TiCuAl4 (Cmme)

The starting structure is that of Al2Cu (I4/mcm), with 1/2 of the Cu replaced by Ti in one ordered arrangement.

PBEsol: plane-wave DFT, gave the structure
PET-MAD-S 1.6: machine-learned potential, relaxed for itself

Computing times, on virtual CPUs of a shared Intel Xeon (Granite Rapids) server
Method | k-points | Work | Runs | Total CPU time
PBEsol | 8×8×4 | 3 cells of 12 atoms, relaxed | 21 | 9.1 min
r2SCAN+SOC | 8×8×4 | 3 cells of 12 atoms, fixed geometry | 11 | 52 min
PET-MAD-S 1.6 | n/a | 3 cells of 12 atoms, relaxed, with phonons and elastic constants | 134 | 2.3 min
This crystal was computed as one of a series. A total includes any relaxation, mostly from another method's geometry, and further runs for band edges, spin states, other properties or references, whose cells and meshes can differ.

A machine-learned potential finds that this structure, once disturbed, distorts and gains at least 138 meV per atom. The density of states is a broadened average over interpolated bands, and can be 20% or more from the value at the Fermi level itself.

The crystal is orthorhombic (Cmme). Its primitive cell in extended XYZ format, in Å:
12
Lattice="2.4153 -4.1491 0 2.4153 4.1491 0 0 0 9.4992" pbc="T T T"
Al 2.415 -3.464 6.949
Al 2.415 2.075 5.461
Al 2.415 2.075 8.094
Al 2.415 -0.685 6.949
Al 2.415 0.685 2.55
Al 2.415 -2.075 1.405
Al 2.415 -2.075 4.038
Al 2.415 3.464 2.55
Ti 3.623 0 0
Ti 1.208 0 0
Cu 1.208 0 4.75
Cu 3.623 0 4.75

At 0 K, PET-MAD-S 1.6 finds no imaginary vibration in a supercell of 48 atoms.

Formation energy (eV/atom): PBEsol gives −0.042, PET-MAD-S 1.6 gives −0.056
Volume per atom (Å³): PBEsol gives 15.87, PET-MAD-S 1.6 gives 15.97
Bulk modulus (GPa): PET-MAD-S 1.6 gives 95
Density of states within 0.4 eV of E_F (states/eV per atom): PBEsol gives 0.59

It has no band gap in PBEsol. The force field EAM disagrees on the volume per atom, giving 17.71 Å³.